Orthorhombic Li2MnCl4 from first principles

The starting structure is that of Li2MnBr4 (I4/mmm), with Br replaced by Cl.

VASP relaxed the cell in PBE, with PBE PAW potentials (Li_sv, Cl, Mn_pv), a 520 eV cutoff, Gaussian smearing of 0.02 eV. That geometry also served for LDA (GPAW). A copy was also relaxed with the machine-learned potential MACE-MPA-0.

Computing times, on virtual CPUs of a shared server
Method | k-points | One run
PBE (VASP) | 4×4×4 | not given
LDA (GPAW) | 4×4×4 | 2.4 min on 4 CPUs
MACE-MPA-0 | n/a | under 1 s on 1 CPU
One run is the wall time to compute the 14-atom cell from scratch, at fixed geometry with those k-points, plus any analysis of its bands, orbitals and charges, which differs between methods.

To within 0.02 Å, the relaxed crystal has the higher symmetry I4/mmm. In a test of crystals so near a higher symmetry, about one in twenty had stopped over 1 meV per atom short of its minimum. The formation energy's elemental references include antiferromagnetic fcc Mn. Bulk Li2MnCl4 was computed with one antiparallel order, which can lower its symmetry. At its relaxed geometry under PBE, the parallel order ends about 75 meV per magnetic atom higher, and no other order was tried.

The crystal is orthorhombic, Fmmm (No. 69), with a = 7.265 Å, b = 7.267 Å, c = 10.477 Å. Its sites are Li 8f (1/4, 1/4, 1/4); Cl 8i (0, 0, 0.2651), 8e (1/4, 1/4, 0); Mn 4b (0, 0, 1/2). Li has 6 Cl at 2.57 to 2.62 Å; Mn has 6 Cl at 2.46 to 2.57 Å.

Band gap (eV): PBE gives 2.41, LDA gives 1.99
Formation energy (eV/atom): PBE gives −1.516, MACE-MPA-0 gives −1.588
Volume per atom (Å³): PBE gives 19.76, MACE-MPA-0 gives 20.12
Bulk modulus (GPa): MACE-MPA-0 gives 35

In PBE the gap is direct; the valence edge is mainly Mn d and Cl p; the conduction edge is mainly Mn d.

At 0 K, MACE-MPA-0 finds no imaginary vibration in a supercell of 56 atoms.